Crystal record: YBiO4 (I41/amd)

This crystal was built from YAsO4 (I41/amd) by replacing As by Bi.

PBE: plane-wave DFT (VASP), gave the structure
HSE06@PBE: hybrid DFT (GPAW), at the PBE geometry
MACE-MPA-0: machine-learned potential, relaxed for itself
r2SCAN: meta-GGA DFT (VASP), at the PBE geometry

Computing times, on virtual CPUs of a shared server
Method | k-points | One run
PBE (VASP) | 5×5×5 | not given
r2SCAN (VASP) | 5×5×5 | not given
HSE06@PBE (GPAW) | 3×3×3 | 5.3 min on 4 CPUs
MACE-MPA-0 | n/a | under 1 s on 1 CPU
One run is the wall time to compute the 12-atom cell from scratch, at fixed geometry with those k-points, plus any analysis of its bands, orbitals and charges, which differs between methods.

Spin-orbit coupling is left out of the properties listed below, though the crystal holds Bi.

The crystal is tetragonal, I41/amd (No. 141, origin choice 1), with a = 7.388 Å, c = 7.030 Å. Its sites are O 16h (0.311, 0, 0.042); Bi 4b (0, 0, 1/2); Y 4a (0, 0, 0). Y has 8 O at 2.32 to 2.48 Å; Bi has 4 O at 2.02 Å.

Property | Method and value
Band gap (eV) | PBE gives 0.80, HSE06@PBE gives 2.34, r2SCAN gives 1.22
Formation energy (eV/atom) | PBE gives −1.865, MACE-MPA-0 gives −2.004
Volume per atom (Å³) | PBE gives 15.99, MACE-MPA-0 gives 16.22
Bulk modulus (GPa) | PBE gives 107, MACE-MPA-0 gives 98
Harmonic-mean electron mass (m_e) | PBE gives 0.235, r2SCAN gives 0.274
Shear modulus (GPa) | PBE gives 22, MACE-MPA-0 gives 30
Debye temperature from elasticity (K) | PBE gives 253, MACE-MPA-0 gives 290
Highest TO phonon at Γ (cm⁻¹) | PBE gives 660, MACE-MPA-0 gives 600

In PBE the gap is nearly direct; the valence edge is mainly O p; the conduction edge is mainly O p and Bi s.

At 0 K, PBE finds no imaginary vibration at the zone centre.